Relaxed structures: WCrB2

Films of WCrB2 with (110) faces were cut to different thicknesses. Each has the bulk's composition, and bare surfaces. The in-plane lattice was held at the bulk's, and all atoms relaxed.

The (110) surface of WCrB2 (I41md), 4.3 Å film, relaxed in r2SCAN:
16
Lattice="8.4353 -0.0026 0 -1.0842 4.1396 0 0 0 16.1992" pbc="T T F"
B 0.505 0.138 6.728
B 4.722 0.137 6.728
B 1.584 1.487 6.782
B 5.802 1.486 6.782
Cr 1.539 3.725 7.122
Cr 5.756 3.723 7.122
W 3.659 2.088 7.167
W 7.876 2.087 7.167
W 4.201 0.018 9.032
W 8.418 0.017 9.032
Cr 2.081 1.655 9.077
Cr 6.299 1.654 9.077
B 1.042 3.557 9.417
B 5.26 3.556 9.417
B -0.038 2.208 9.472
B 4.18 2.206 9.472

The (110) surface of WCrB2 (I41md), 4.3 Å film, relaxed in PBEsol:
16
Lattice="8.4184 0.0001 0 -1.0807 4.1263 0 0 0 16.1992" pbc="T T F"
B 0.501 0.138 6.738
B 4.711 0.138 6.738
B 1.587 1.486 6.797
B 5.796 1.487 6.797
Cr 1.527 3.711 7.136
Cr 5.736 3.711 7.136
W 3.659 2.082 7.171
W 7.868 2.082 7.171
W 4.2 0.019 9.028
W 8.409 0.019 9.028
Cr 2.067 1.648 9.063
Cr 6.277 1.648 9.063
B 1.046 3.55 9.403
B 5.255 3.55 9.402
B -0.039 2.201 9.461
B 4.17 2.201 9.461

The (110) surface of WCrB2 (I41md), 5.3 Å film, relaxed in r2SCAN:
20
Lattice="8.4353 -0.0026 0 -1.0842 4.1396 0 0 0 17.2656" pbc="T T F"
B 0.638 0.181 6.432
B 5.681 1.471 6.516
W 7.848 2.075 6.608
Cr 5.759 3.709 6.703
B 4.855 0.156 7.332
B 1.484 1.473 7.349
W 3.708 2.063 7.637
Cr 1.449 3.695 7.656
Cr 6.3 1.65 8.633
B 0.222 2.27 8.633
B 5.063 3.538 8.633
W 7.335 4.133 8.633
W 4.243 0.019 9.628
Cr 1.99 1.629 9.61
B 4.308 2.243 9.934
B 0.932 3.583 9.917
Cr 5.753 3.73 10.562
B 5.672 1.503 10.749
W 7.857 2.038 10.657
B 0.645 0.155 10.833

The (110) surface of WCrB2 (I41md), 5.3 Å film, relaxed in PBEsol:
20
Lattice="8.4184 0.0001 0 -1.0807 4.1263 0 0 0 17.2656" pbc="T T F"
B 0.639 0.179 6.445
B 5.67 1.472 6.528
W 7.833 2.071 6.613
Cr 5.748 3.7 6.71
B 4.844 0.157 7.349
B 1.483 1.473 7.365
W 3.699 2.058 7.638
Cr 1.446 3.687 7.661
Cr 6.283 1.646 8.633
B 0.217 2.262 8.633
B 5.057 3.529 8.633
W 7.324 4.123 8.633
W 4.232 0.02 9.628
Cr 1.987 1.621 9.605
B 4.299 2.237 9.917
B 0.934 3.569 9.9
Cr 5.743 3.718 10.555
B 5.664 1.496 10.737
W 7.843 2.035 10.653
B 0.645 0.157 10.821

The (110) surface of WCrB2 (I41md), 6.4 Å film, relaxed in r2SCAN:
24
Lattice="8.4353 -0.0026 0 -1.0842 4.1396 0 0 0 18.332" pbc="T T F"
B 0.587 0.166 6.484
B 5.702 1.483 6.556
W 7.834 2.079 6.664
Cr 5.748 3.73 6.76
B 4.735 0.143 7.069
B 1.498 1.468 7.258
W 3.704 2.1 7.55
Cr 1.488 3.688 7.61
W 0.002 0.016 8.721
Cr 6.312 1.639 8.73
B 0.196 2.246 8.681
B 5.143 3.548 8.715
W 4.22 0.015 9.611
Cr 2.094 1.64 9.602
B 0.925 3.549 9.617
B 4.414 2.244 9.651
Cr 5.705 3.687 10.722
W -0.514 2.101 10.782
B 5.715 1.467 11.074
B 0.518 0.144 11.263
Cr 1.53 3.731 11.572
W 3.616 2.081 11.668
B 4.805 0.165 11.848
B 1.484 1.485 11.776

The (110) surface of WCrB2 (I41md), 6.4 Å film, relaxed in PBEsol:
24
Lattice="8.4184 0.0001 0 -1.0807 4.1263 0 0 0 18.332" pbc="T T F"
B 0.587 0.168 6.5
B 5.691 1.481 6.565
W 7.819 2.077 6.671
Cr 5.737 3.719 6.765
B 4.727 0.141 7.091
B 1.491 1.469 7.282
W 3.697 2.091 7.557
Cr 1.484 3.681 7.621
W 0.006 0.016 8.725
Cr 6.298 1.63 8.729
B 0.196 2.239 8.683
B 5.134 3.539 8.709
W 4.215 0.016 9.607
Cr 2.089 1.63 9.603
B 4.405 2.239 9.649
B 0.925 3.539 9.623
Cr 5.694 3.681 10.711
W -0.512 2.091 10.775
B 5.7 1.469 11.05
B 0.518 0.141 11.241
Cr 1.528 3.719 11.567
W 3.61 2.077 11.661
B 4.796 0.168 11.831
B 1.482 1.481 11.767
